Monoclinic Rb2LaYO4 from first principles

Rb2LaYO4 was derived from K2LaYO4 (P2/m) by replacing K by Rb.

Structure relaxed by HSE06 in our DFT code. Also run on that structure: SCAN (VASP). Relaxed separately: r2SCAN (our DFT code) and the machine-learned potential SevenNet-0.

Computing times, on virtual CPUs of a shared AMD EPYC server
Method | k-points | One run
HSE06 (our DFT code) | 5×8×5 | 47 s on 4 CPUs
r2SCAN (our DFT code) | 5×8×5 | 47 s on 1 CPU
SCAN (VASP) | 5×8×5 | not given
TASK (VASP) | 5×8×5 | not given
CAM-B3LYP (our DFT code) | 3×4×3 | 69 s on 1 CPU
HSE06+BSE (VASP) | 4×7×4 | not given
SevenNet-0 | n/a | under 1 s on 1 CPU
One run is the wall time to compute the 8-atom cell from scratch, at fixed geometry with those k-points, plus any analysis of its bands, orbitals and charges, which differs between methods. Semilocal runs correct the energies, forces and stresses of CAM-B3LYP (our DFT code) for a coarse k-mesh, and a single run's time leaves them out. The time of a method with +BSE in its name includes its semilocal bands and screening, but not the run whose gap it borrows.

The crystal is monoclinic, P2/m (No. 10), with a = 6.252 Å, b = 3.604 Å, c = 6.853 Å, β = 107.7°. Its sites are O 2m (0.241, 0, 0.679), 2n (0.286, 1/2, 0.323); Rb 1a (0, 0, 0), 1e (1/2, 1/2, 0); Y 1g (1/2, 0, 1/2); La 1f (0, 1/2, 1/2). Rb has 6 O at 2.91 to 3.02 Å; La has 6 O at 2.43 to 2.45 Å; Y has 6 O at 2.31 to 2.35 Å.

Property | Method and value
Band gap (eV) | HSE06 gives 4.58, r2SCAN gives 3.60, SCAN gives 3.57
Formation energy (eV/atom) | HSE06 gives −2.701, r2SCAN gives −2.881, SevenNet-0 gives −2.672
Volume per atom (Å³) | HSE06 gives 18.39, r2SCAN gives 18.42, SevenNet-0 gives 18.83
Bulk modulus (GPa) | SevenNet-0 gives 70
Harmonic-mean electron mass (m_e) | r2SCAN gives 0.638, SCAN gives 0.632
Harmonic-mean hole mass (m_e) | r2SCAN gives 1.15, SCAN gives 1.14
Shear modulus (GPa) | SevenNet-0 gives 34

In HSE06 the gap is direct. CAM-B3LYP typically makes a semiconductor's gap 2.5 eV too wide. The hybrid CAM-B3LYP in our DFT code disagrees on the band gap, giving 7.77 eV. Excitons were added by the Bethe-Salpeter equation (HSE06+BSE, in VASP), on PBEsol bands moved rigidly to the gap of HSE06. The equation's k-mesh and limited bands can put its refractive index 5% off, or 10% near the absorption edge. HSE06's gap is often 1 to 3 eV too narrow in a wide-gap crystal, and about 1 eV in a thin film, which puts the excitons too low by as much, and an index up to 15% too high. In HSE06+BSE, the mean refractive index at 589 nm is 2.01.

At 0 K, HSE06 finds no imaginary vibration at the zone centre.